Relaxed structures: K3Na3Nb8P5O35

In K3Na3Nb8P5O35, one O atom in 35 (site 6 of 7) was replaced by N, F or Cl. All runs used one cell of 54 atoms, in which the atoms and the lattice relaxed.

K3Na3Nb8P5O35 (R32), relaxed in PBEsol:
{"group": "R32", "cell": {"a": 9.008, "c": 30.38}, "sites": [["K", "9d", 0, 0.4112, 0], ["Na", "9e", 0, 0.2155, 0.5], ["Nb", "6c", 0, 0, 0.2341], ["Nb", "18f", 0.0053, 0.7652, 0.0632], ["O", "6c", 0, 0, 0.4569], ["O", "9d", 0, 0.7639, 0], ["O", "18f", 0.0009, 0.8208, 0.2661], ["O", "18f", 0.0102, 0.1803, 0.9317], ["O", "18f", 0.0325, 0.7461, 0.131], ["O", "18f", 0.0498, 0.8716, 0.6123], ["O", "18f", 0.0542, 0.1978, 0.8118], ["P", "6c", 0, 0, 0.4074], ["P", "9e", 0, 0.5573, 0.5]]}

K3Na3Nb8P5O35 (R32), relaxed in r2SCAN:
{"group": "R32", "cell": {"a": 9.007, "c": 30.391}, "sites": [["K", "9d", 0, 0.4105, 0], ["Na", "9e", 0, 0.2151, 0.5], ["Nb", "6c", 0, 0, 0.2344], ["Nb", "18f", 0.0055, 0.7655, 0.0633], ["O", "6c", 0, 0, 0.4566], ["O", "9d", 0, 0.7649, 0], ["O", "18f", 0.0028, 0.8216, 0.2663], ["O", "18f", 0.0105, 0.1817, 0.9315], ["O", "18f", 0.0316, 0.746, 0.1313], ["O", "18f", 0.0497, 0.8722, 0.6122], ["O", "18f", 0.0548, 0.1987, 0.8117], ["P", "6c", 0, 0, 0.4073], ["P", "9e", 0, 0.5568, 0.5]]}

N substituting for O (site 6 of 7) in K3Na3Nb8P5O35 (R32), 1 in 35, relaxed in PBEsol:
54
Lattice="4.5075 7.8157 -0.0261 -4.4898 7.8055 -0.0152 -0.0181 -5.2339 10.1617" pbc="T T T"
K -0.762 7.822 -0.018
K 2.62 11.038 -0.017
K -1.762 12.391 0.006
O 0.352 3.828 1.642
O -1.35 5.624 1.591
O 1.063 6.214 1.618
Nb 1.052 1.896 1.907
Nb 2.435 7.75 1.913
O 3.813 6.439 2.014
O -2.894 7.931 1.992
O 0.816 8.999 2.037
O -1.621 10.424 2.028
O 0.805 11.797 2.024
O -0.857 1.348 2.092
Nb -3.286 5.974 2.119
P 0.028 5.229 2.22
Nb 0.027 10.396 2.998
O 0.011 5.243 3.721
O 2.103 7.567 3.942
O 0.986 2.228 3.973
N -3.097 5.839 3.955
O -1.144 9.264 4.385
O 1.532 9.975 4.408
O -0.414 11.911 4.425
Na -0.994 3.509 4.999
P 1.977 1.732 5.062
P -4.013 5.173 5.096
Na 1.919 5.181 5.077
Na -0.944 6.9 5.083
P 1.99 8.646 5.062
O 1.506 0.412 5.72
O -1.138 1.101 5.735
O -0.455 -1.585 5.778
O 1.003 8.131 6.124
O 2.055 2.828 6.156
O -3.103 4.539 6.189
O -0.049 5.136 6.344
Nb -0.008 -0.032 7.126
P -0.026 5.165 7.845
O 3.767 4 8.043
O -0.866 9.078 8.033
O 0.82 -1.418 8.089
O -1.616 -0.033 8.107
O 0.798 1.392 8.099
O -2.94 2.502 8.082
Nb 2.345 2.612 8.219
Nb -3.41 4.387 8.211
Nb 1.039 8.496 8.273
O 1.023 4.191 8.448
O 0.322 6.57 8.407
O -1.391 4.774 8.477
O 1.027 -3.337 10.148
O 2.35 2.616 10.131
O 1.051 8.481 10.086

N substituting for O (site 6 of 7) in K3Na3Nb8P5O35 (R32), 1 in 35, relaxed in r2SCAN:
54
Lattice="4.5084 7.8135 -0.0269 -4.489 7.8023 -0.0145 -0.0204 -5.2322 10.1674" pbc="T T T"
K -0.77 7.817 -0.018
K 2.632 11.024 -0.02
K -1.767 12.391 -0.002
O 0.353 3.832 1.647
O -1.347 5.615 1.604
O 1.054 6.21 1.617
Nb 1.054 1.891 1.908
Nb 2.446 7.74 1.916
O 3.805 6.422 2.02
O -2.882 7.928 2
O 0.801 8.988 2.031
O -1.623 10.43 2.02
O 0.815 11.784 2.014
O -0.867 1.357 2.095
Nb -3.28 5.963 2.141
P 0.031 5.226 2.221
Nb 0.027 10.386 2.99
O 0.018 5.242 3.715
O 2.111 7.573 3.948
O 0.989 2.218 3.982
N -3.102 5.835 3.968
O -1.151 9.26 4.388
O 1.537 9.968 4.406
O -0.418 11.918 4.424
Na -0.99 3.511 5.004
P 1.978 1.729 5.065
P -4.025 5.17 5.101
Na 1.914 5.178 5.086
Na -0.93 6.9 5.094
P 1.995 8.647 5.062
O 1.512 0.419 5.728
O -1.145 1.105 5.74
O -0.457 -1.589 5.783
O 1.01 8.131 6.114
O 2.054 2.824 6.15
O -3.115 4.54 6.184
O -0.053 5.135 6.358
Nb -0.007 -0.03 7.14
P -0.029 5.164 7.853
O 3.761 4.014 8.04
O -0.876 9.068 8.026
O 0.831 -1.408 8.1
O -1.616 -0.043 8.122
O 0.786 1.402 8.113
O -2.929 2.502 8.073
Nb 2.345 2.612 8.222
Nb -3.412 4.378 8.212
Nb 1.038 8.492 8.278
O 0.32 6.563 8.407
O 1.016 4.195 8.451
O -1.388 4.778 8.482
O 2.364 2.616 10.134
O 1.045 8.498 10.083
O 1.016 -3.348 10.152

F substituting for O (site 6 of 7) in K3Na3Nb8P5O35 (R32), 1 in 35, relaxed in PBEsol:
54
Lattice="4.5083 7.7735 0.0325 -4.5256 7.7836 0.012 0.0288 -5.1569 10.2149" pbc="T T T"
O 1.078 1.838 0.046
O 0.353 3.792 1.746
O -1.409 5.551 1.65
O 0.99 6.188 1.723
Nb -3.438 5.953 1.772
Nb 2.38 7.713 1.937
Nb 1.041 1.857 1.986
O 3.767 6.333 2.05
O -0.84 1.306 2.08
O -2.949 7.817 2.131
O 0.802 8.973 2.071
O -1.607 10.372 2.101
O 0.851 11.795 2.154
P -0.045 5.188 2.301
Nb 0.012 10.342 3.053
O -0.112 5.219 3.807
O 1.034 2.228 4.046
O 2.105 7.518 4.038
F -3.161 5.862 4.15
O -1.115 9.269 4.483
O 1.577 9.958 4.453
O -0.427 11.935 4.483
P 2.032 1.755 5.135
Na 1.883 5.193 5.079
P 2.043 8.635 5.105
Na -0.926 3.489 5.157
Na -0.844 6.958 5.218
P -4.112 5.135 5.264
O -0.458 -1.547 5.819
O 1.58 0.423 5.787
O -1.103 1.129 5.754
O 2.108 2.867 6.208
O -3.074 4.572 6.211
O 1.028 8.164 6.188
O 0.008 5.196 6.461
Nb 0.024 0.058 7.216
P 0.02 5.216 7.967
O -1.601 0.03 8.143
O -2.911 2.565 8.131
O -0.847 9.08 8.131
O 0.851 -1.36 8.16
O 0.811 1.451 8.173
O 3.817 4.038 8.201
Nb 1.037 8.546 8.219
Nb 2.408 2.679 8.305
Nb -3.381 4.466 8.377
O 0.376 6.613 8.541
O 1.043 4.222 8.575
O -1.362 4.845 8.574
K -1.807 -1.985 10.205
K 2.654 -0.548 10.206
K -0.748 2.64 10.229
O 2.41 2.603 10.231
O 1.049 8.574 10.189

F substituting for O (site 6 of 7) in K3Na3Nb8P5O35 (R32), 1 in 35, relaxed in r2SCAN:
54
Lattice="4.5092 7.7692 0.0343 -4.5278 7.78 0.0143 0.0288 -5.1516 10.2177" pbc="T T T"
O -3.452 9.609 0.059
O -1.398 5.553 1.643
O 0.99 6.178 1.733
O 0.349 3.796 1.751
Nb -3.436 5.952 1.775
Nb 2.387 7.703 1.944
Nb 1.037 1.856 1.993
O -0.847 1.316 2.085
O 3.767 6.32 2.06
O 0.788 8.964 2.067
O -1.607 10.389 2.095
O -2.94 7.818 2.153
O 0.872 11.788 2.158
P -0.047 5.187 2.299
Nb 0.01 10.336 3.046
O -0.124 5.216 3.799
O 1.039 2.228 4.056
O 2.108 7.52 4.052
F -3.177 5.864 4.158
O -1.125 9.264 4.483
O 1.58 9.948 4.457
O -0.427 11.938 4.485
P 2.035 1.753 5.137
Na 1.876 5.189 5.08
P 2.043 8.634 5.11
Na -0.933 3.495 5.163
Na -0.85 6.951 5.219
P -4.12 5.136 5.263
O -0.457 -1.553 5.823
O 1.583 0.43 5.786
O -1.113 1.132 5.759
O 2.114 2.86 6.202
O -3.087 4.574 6.204
O 1.03 8.165 6.185
O 0.008 5.197 6.475
Nb 0.021 0.06 7.229
P 0.021 5.215 7.974
O -2.899 2.562 8.124
O -0.857 9.065 8.133
O 0.868 -1.354 8.169
O -1.6 0.012 8.154
O 0.797 1.458 8.182
O 3.817 4.046 8.202
Nb 1.033 8.544 8.219
Nb 2.415 2.681 8.308
Nb -3.38 4.464 8.382
O 0.375 6.606 8.545
O 1.04 4.227 8.576
O -1.354 4.845 8.577
K -1.809 -1.985 10.214
K 2.659 -0.542 10.212
K -0.751 2.64 10.233
O 2.418 2.601 10.237
O 1.045 8.58 10.199

Cl substituting for O (site 6 of 7) in K3Na3Nb8P5O35 (R32), 1 in 35, relaxed in PBEsol:
54
Lattice="4.5429 7.7902 0.0022 -4.5169 7.7751 0.0123 -0.02 -5.1792 10.3483" pbc="T T T"
O 1.092 1.91 0.075
O -1.386 5.538 1.638
Nb -3.441 5.912 1.734
O 1.016 6.198 1.67
O 0.374 3.794 1.768
Nb 2.402 7.734 1.927
Nb 1.04 1.859 2.019
O 3.799 6.361 1.984
O -2.964 7.809 2.01
O -0.851 1.308 2.107
O 0.81 8.966 2.103
O 0.824 11.779 2.141
O -1.603 10.343 2.154
P -0.006 5.208 2.286
Nb 0.023 10.337 3.085
O -0.023 5.27 3.793
O 1.04 2.209 4.102
O 2.141 7.54 4.057
Cl -2.816 5.919 4.229
O 1.615 9.976 4.469
O -0.48 11.929 4.506
O -1.109 9.257 4.556
Na -0.909 3.478 5.093
Na 1.859 5.165 5.131
P 2.091 8.655 5.129
P 2.033 1.765 5.216
Na -0.647 7.039 5.327
P -4.236 5.024 5.447
O -1.089 1.123 5.808
O 1.561 0.46 5.908
O -0.568 -1.617 5.976
O 1.085 8.211 6.234
O 2.115 2.882 6.287
O -3.3 4.348 6.422
O -0.075 5.12 6.486
Nb 0.013 0.06 7.308
P -0.04 5.184 7.994
O 0.828 -1.371 8.243
O -1.621 0.039 8.222
O -0.847 9.099 8.221
O 0.789 1.446 8.281
Nb 1.039 8.532 8.29
O -2.962 2.538 8.36
Nb 2.381 2.685 8.418
O 3.775 4.058 8.387
O 0.331 6.605 8.493
O 0.997 4.219 8.622
Nb -3.439 4.443 8.551
O -1.408 4.832 8.642
O 1.035 8.433 10.242
K 2.635 -0.565 10.306
K -0.77 2.625 10.344
O 2.359 2.618 10.346
K 2.674 5.79 10.334

Cl substituting for O (site 6 of 7) in K3Na3Nb8P5O35 (R32), 1 in 35, relaxed in r2SCAN:
54
Lattice="4.547 7.7891 0.0024 -4.5182 7.7725 0.018 -0.0273 -5.174 10.3543" pbc="T T T"
O 1.091 1.909 0.075
O -1.373 5.545 1.646
Nb -3.437 5.912 1.74
O 1.021 6.189 1.67
O 0.37 3.8 1.767
Nb 2.411 7.728 1.934
Nb 1.035 1.859 2.028
O 3.804 6.354 1.995
O -2.954 7.813 2.028
O -0.861 1.321 2.113
O 0.793 8.954 2.101
O -1.604 10.364 2.148
O 0.847 11.77 2.138
P 0.001 5.208 2.283
Nb 0.02 10.334 3.075
O -0.007 5.268 3.783
O 1.044 2.212 4.113
O 2.142 7.549 4.075
Cl -2.811 5.899 4.264
O 1.619 9.973 4.472
O -0.488 11.94 4.501
O -1.12 9.254 4.56
Na -0.906 3.484 5.089
Na 1.853 5.164 5.14
P 2.09 8.663 5.137
P 2.036 1.768 5.219
Na -0.632 7.037 5.312
P -4.26 5.015 5.456
O -1.102 1.132 5.816
O 1.56 0.476 5.914
O -0.575 -1.624 5.978
O 1.086 8.223 6.235
O 2.124 2.883 6.281
O -3.35 4.326 6.432
O -0.084 5.124 6.499
Nb 0.007 0.066 7.324
P -0.047 5.186 8
O 0.84 -1.364 8.247
O -1.626 0.022 8.236
O -0.859 9.092 8.232
O 0.77 1.456 8.296
Nb 1.034 8.533 8.295
O -2.957 2.535 8.375
Nb 2.383 2.692 8.426
O 3.765 4.074 8.401
O 0.323 6.601 8.496
O 0.985 4.226 8.621
Nb -3.446 4.442 8.566
O -1.409 4.834 8.643
K 2.639 -0.565 10.316
O 1.027 8.431 10.259
K -0.778 2.632 10.355
O 2.359 2.622 10.355
K 2.662 5.792 10.351
